Relaxed structures: Mo6SnPb

In Mo6SnPb, every Mo atom was replaced by Cr, Zr or W. Each began in the structure of Mo6SnPb, and the atoms and the lattice relaxed within its symmetry.

Cr6SnPb (Pm-3), relaxed in PBEsol (GPAW):
{"group": "Pm-3", "cell": {"a": 4.771}, "sites": [["Cr", "6f", 0, 0.5, 0.2596], ["Pb", "1a", 0, 0, 0], ["Sn", "1b", 0.5, 0.5, 0.5]]}

Zr6SnPb (Pm-3), relaxed in PBEsol (GPAW):
{"group": "Pm-3", "cell": {"a": 5.579}, "sites": [["Pb", "1a", 0, 0, 0], ["Sn", "1b", 0.5, 0.5, 0.5], ["Zr", "6f", 0, 0.5, 0.2515]]}

W6SnPb (Pm-3), relaxed in r2SCAN (VASP):
{"group": "Pm-3", "cell": {"a": 5.147}, "sites": [["Pb", "1a", 0, 0, 0], ["Sn", "1b", 0.5, 0.5, 0.5], ["W", "6f", 0, 0.5, 0.2526]]}

W6SnPb (Pm-3), relaxed in PBEsol (GPAW):
{"group": "Pm-3", "cell": {"a": 5.117}, "sites": [["Pb", "1a", 0, 0, 0], ["Sn", "1b", 0.5, 0.5, 0.5], ["W", "6f", 0, 0.5, 0.2524]]}

Cr6SnPb (Pm-3), held on the lattice of Mo6SnPb, relaxed in r2SCAN (VASP) (doubtful):
{"group": "Pm-3", "cell": {"a": 5.129}, "sites": [["Cr", "6f", 0, 0.5, 0.3295], ["Pb", "1a", 0, 0, 0], ["Sn", "1b", 0.5, 0.5, 0.5]]}

Cr6SnPb (Pm-3), held on the lattice of Mo6SnPb, relaxed in PBEsol (GPAW) (doubtful: a control may not isolate what it is meant to, or may not be quite as described):
{"group": "Pm-3", "cell": {"a": 5.09}, "sites": [["Cr", "6f", 0, 0.5, 0.3064], ["Pb", "1a", 0, 0, 0], ["Sn", "1b", 0.5, 0.5, 0.5]]}
